Relaxed structures: VO2

Films of VO2 with (100) faces were cut to different thicknesses. Each has the bulk's composition, and bare surfaces. The in-plane lattice was held at the bulk's, and all atoms relaxed.

The (100) surface of VO2 (P42/mnm), 6.9 Å film, spin-polarized, relaxed in PBE (GPAW):
9
Lattice="4.601 0 0 0 2.8515 0 0 0 19.4243" pbc="T T F"
O 4.056 1.426 6.437
V 4.517 0 7.477
O 1.059 1.426 8.23
O 3.307 0 8.796
V 2.3 1.426 9.712
O 1.294 0 10.628
O 3.542 1.426 11.194
V 0.084 0 11.947
O 0.545 1.426 12.988

The (100) surface of VO2 (P42/mnm), 9.2 Å film, spin-polarized, relaxed in PBE (GPAW):
12
Lattice="4.601 0 0 0 2.8515 0 0 0 21.7183" pbc="T T F"
O 3.998 1.426 6.427
V 4.431 0 7.478
O 0.996 1.426 8.201
O 3.229 0 8.76
V 2.183 1.426 9.726
O 1.266 0 10.593
O 3.567 1.426 11.125
V 4.483 0 11.993
O 0.928 1.426 12.958
O 3.297 0 13.518
V 2.131 1.426 14.24
O 1.698 0 15.291

The (100) surface of VO2 (P42/mnm), 11.5 Å film, spin-polarized, relaxed in PBE (GPAW):
15
Lattice="4.601 0 0 0 2.8515 0 0 0 24.0124" pbc="T T F"
O 4.105 1.426 6.425
V 4.539 0 7.475
O 1.102 1.426 8.199
O 3.327 0 8.742
V 2.295 1.426 9.735
O 1.369 0 10.583
O 3.666 1.426 11.086
V 0 0 12.006
O 0.935 1.426 12.926
O 3.232 0 13.429
V 2.306 1.426 14.277
O 1.274 0 15.271
O 3.499 1.426 15.814
V 0.062 0 16.537
O 0.496 1.426 17.587
